Relaxed structures: HgClI

Shear strain was applied to HgClI between [100] and [001]. The strain is the decrease of the right angle between them, in hundredths of a radian. Indices refer to the conventional cell of the ordered crystal (P-4m2). Only the atoms relaxed in the strained cells.

HgClI (P-4m2), +1.5% shear strain between [100] and [001], relaxed in PBE+D3(BJ) (VASP):
{"group": "Pm", "cell": {"a": 4.35, "b": 4.35, "c": 10.781, "beta": 90.86}, "sites": [["Cl", "1a", 0.5129, 0, 0.8757], ["Cl", "1b", 0.9909, 0.5, 0.1243], ["Hg", "1a", 0.0162, 0, 0.5003], ["Hg", "1b", 0.4779, 0.5, 0.9994], ["I", "1a", 0.5049, 0, 0.3329], ["I", "1b", 0.9973, 0.5, 0.6674]]}

HgClI (P-4m2), +3% shear strain between [100] and [001], relaxed in PBE+D3(BJ) (VASP):
{"group": "Pm", "cell": {"a": 4.35, "b": 4.35, "c": 10.782, "beta": 91.72}, "sites": [["Cl", "1a", 0.5183, 0, 0.8762], ["Cl", "1b", 0.9861, 0.5, 0.1239], ["Hg", "1a", 0.0291, 0, 0.5009], ["Hg", "1b", 0.4637, 0.5, 0.9984], ["I", "1a", 0.5078, 0, 0.3332], ["I", "1b", 0.9951, 0.5, 0.6675]]}

HgClI (P-4m2), +4.5% shear strain between [100] and [001], relaxed in PBE+D3(BJ) (VASP):
{"group": "Pm", "cell": {"a": 4.351, "b": 4.35, "c": 10.784, "beta": 92.58}, "sites": [["Cl", "1a", 0.5272, 0, 0.8771], ["Cl", "1b", 0.9815, 0.5, 0.123], ["Hg", "1a", 0.038, 0, 0.5015], ["Hg", "1b", 0.4482, 0.5, 0.9966], ["I", "1a", 0.5087, 0, 0.3339], ["I", "1b", 0.9964, 0.5, 0.6679]]}
